Relaxed structures: ZrRh3Ge2

In ZrRh3Ge2, one Ge atom in 12 was replaced by Si or Ga. All runs used one cell of 36 atoms, in which the atoms and the lattice relaxed.

Si substituting for Ge in ZrRh3Ge2 (P63/mmc), 1 in 12, relaxed in r2SCAN:
{"group": "P31m", "cell": {"a": 7.35, "c": 11.72}, "sites": [["Ge", "1a", 0, 0, 0.0921], ["Ge", "2b", "1/3", "2/3", 0.0925], ["Ge", "2b", "1/3", "2/3", 0.4072], ["Ge", "3c", 0, 0.3332, 0.5915], ["Ge", "3c", 0, 0.3333, 0.9078], ["Rh", "1a", 0, 0, 0.6254], ["Rh", "1a", 0, 0, 0.8742], ["Rh", "2b", "1/3", "2/3", 0.6247], ["Rh", "2b", "1/3", "2/3", 0.8736], ["Rh", "3c", 0, 0.3284, 0.3745], ["Rh", "3c", 0, 0.3335, 0.1259], ["Rh", "3c", 0, 0.6664, 0.9998], ["Rh", "3c", 0, 0.6696, 0.499], ["Si", "1a", 0, 0, 0.4148], ["Zr", "3c", 0, 0.6664, 0.7498], ["Zr", "3c", 0, 0.6695, 0.2507]]}

Si substituting for Ge in ZrRh3Ge2 (P63/mmc), 1 in 12, relaxed in PBEsol:
{"group": "P31m", "cell": {"a": 7.323, "c": 11.611}, "sites": [["Ge", "1a", 0, 0, 0.0936], ["Ge", "2b", "1/3", "2/3", 0.094], ["Ge", "2b", "1/3", "2/3", 0.4058], ["Ge", "3c", 0, 0.3333, 0.9063], ["Ge", "3c", 0, 0.3334, 0.5932], ["Rh", "1a", 0, 0, 0.6256], ["Rh", "1a", 0, 0, 0.8737], ["Rh", "2b", "1/3", "2/3", 0.6253], ["Rh", "2b", "1/3", "2/3", 0.8732], ["Rh", "3c", 0, 0.3284, 0.374], ["Rh", "3c", 0, 0.3335, 0.1264], ["Rh", "3c", 0, 0.6665, 0.9998], ["Rh", "3c", 0, 0.6691, 0.4991], ["Si", "1a", 0, 0, 0.4129], ["Zr", "3c", 0, 0.6665, 0.7498], ["Zr", "3c", 0, 0.6692, 0.2506]]}

Ga substituting for Ge in ZrRh3Ge2 (P63/mmc), 1 in 12, relaxed in r2SCAN:
{"group": "P31m", "cell": {"a": 7.362, "c": 11.728}, "sites": [["Ga", "1a", 0, 0, 0.408], ["Ge", "1a", 0, 0, 0.0933], ["Ge", "2b", "1/3", "2/3", 0.092], ["Ge", "2b", "1/3", "2/3", 0.4075], ["Ge", "3c", 0, 0.3312, 0.5904], ["Ge", "3c", 0, 0.3333, 0.9079], ["Rh", "1a", 0, 0, 0.6313], ["Rh", "1a", 0, 0, 0.8763], ["Rh", "2b", "1/3", "2/3", 0.6252], ["Rh", "2b", "1/3", "2/3", 0.8736], ["Rh", "3c", 0, 0.3331, 0.1258], ["Rh", "3c", 0, 0.3359, 0.3732], ["Rh", "3c", 0, 0.6654, 0], ["Rh", "3c", 0, 0.6685, 0.5003], ["Zr", "3c", 0, 0.666, 0.7496], ["Zr", "3c", 0, 0.6675, 0.2508]]}

Ga substituting for Ge in ZrRh3Ge2 (P63/mmc), 1 in 12, relaxed in PBEsol:
{"group": "P31m", "cell": {"a": 7.335, "c": 11.616}, "sites": [["Ga", "1a", 0, 0, 0.4061], ["Ge", "1a", 0, 0, 0.0947], ["Ge", "2b", "1/3", "2/3", 0.0937], ["Ge", "2b", "1/3", "2/3", 0.4061], ["Ge", "3c", 0, 0.3315, 0.592], ["Ge", "3c", 0, 0.3333, 0.9063], ["Rh", "1a", 0, 0, 0.631], ["Rh", "1a", 0, 0, 0.8756], ["Rh", "2b", "1/3", "2/3", 0.6258], ["Rh", "2b", "1/3", "2/3", 0.8733], ["Rh", "3c", 0, 0.3332, 0.1262], ["Rh", "3c", 0, 0.3358, 0.3729], ["Rh", "3c", 0, 0.6657, 0], ["Rh", "3c", 0, 0.6682, 0.5003], ["Zr", "3c", 0, 0.6661, 0.7497], ["Zr", "3c", 0, 0.6675, 0.2508]]}
